ZnSiO3 (Amm2)

ZnSiO3 was built from ZnGeO3 (Amm2) by replacing Ge by Si.

The geometry is from HSE06 (VASP, 520 eV cutoff) under symmetry constraints. Values from r2SCAN (VASP) and AM05+U (VASP; U = 5 eV on Zn d) follow a separate relaxation.

Computing times, on virtual CPUs of a shared Intel Xeon server
Method | k-points | One run
HSE06 (VASP) | 5×3×3 | 3 min on 1 CPU
r2SCAN (VASP) | 8×5×5 | 2.7 min on 1 CPU
AM05+U (VASP) | 8×5×5 | 25 s on 1 CPU
CAM-B3LYP (VASP) | 4×3×3 | 2 min on 1 CPU
RPA@r2SCAN (VASP) | n/a | 39 min on 8 CPUs
HSE06+BSE (VASP) | 8×5×5 | 3.7 min on 16 CPUs
One run is the wall time to compute the 5-atom cell from scratch, at fixed geometry with those k-points, plus any analysis of its bands, orbitals and charges, which differs between methods. Semilocal runs correct the energies, forces and stresses of HSE06 (VASP) for a coarse k-mesh, and a single run's time leaves them out. The time of a method with +BSE in its name includes its semilocal bands and screening, but not the run whose gap it borrows. The RPA's time for a cell covers about twenty starts of its program, on the primitive cell and several k-meshes, which count as one run.

The HSE06 k-mesh is coarse, which can put its gap about 0.05 eV off.

The crystal is orthorhombic (Amm2). Its primitive cell in extended XYZ format, in Å:
5
Lattice="2.885 0 0 0 2.716 4.1801 0 -2.716 4.1801" pbc="T T T"
O 0 0 6.191
O 1.442 1.363 4.459
O 1.442 -1.363 4.459
Zn 0 0 8.352
Si 1.442 0 5.29

Zn has 5 O at 2.00 to 2.16 Å; Si has 4 O at 1.60 to 1.70 Å.

At 0 K, PBEsol in the program Quantum ESPRESSO finds no imaginary vibration at the zone centre, though the machine-learned potential MACE-MPA-0+D3(BJ) finds a vibration that is very soft or unstable. The RPA's numerical error is about 5 meV per atom in a crystal with a clear gap and 15 in one without, or at times three times that, so it doesn't resolve smaller differences. In RPA@r2SCAN (VASP), at the HSE06 geometry, this crystal's formation energy from the elements is −2.440 eV/atom.

Property | HSE06 | r2SCAN | AM05+U
Band gap (eV) | 4.84 | 3.49 | 3.53
Formation energy (eV/atom) | −2.323 | −2.407 | n/a
Volume per atom (Å³) | 13.10 | 12.96 | 12.73
Harmonic-mean electron mass (m_e) | n/a | 0.429 | 0.429

In HSE06 the gap is direct; the valence edge is mainly O p and Zn d; the conduction edge is mainly O s and Zn s. CAM-B3LYP typically makes a semiconductor's gap 2.5 eV too wide. The hybrid CAM-B3LYP in the program VASP disagrees on the band gap, giving 8.06 eV. TASK in the program GPAW has no result, as it didn't converge within the allowed steps. MS0 in the program VASP has no result, as its relaxation didn't settle in 14 steps. Excitons were added by the Bethe-Salpeter equation (HSE06+BSE, in VASP), on r2SCAN bands moved rigidly to the gap of HSE06. The equation's k-mesh and limited bands can put its refractive index 5% off, or 10% near the absorption edge. HSE06's gap is often 1 to 3 eV too narrow in a wide-gap crystal, and about 1 eV in a thin film, which puts the excitons too low by as much, and an index up to 15% too high. In HSE06+BSE, the mean refractive index at 589 nm is 1.71.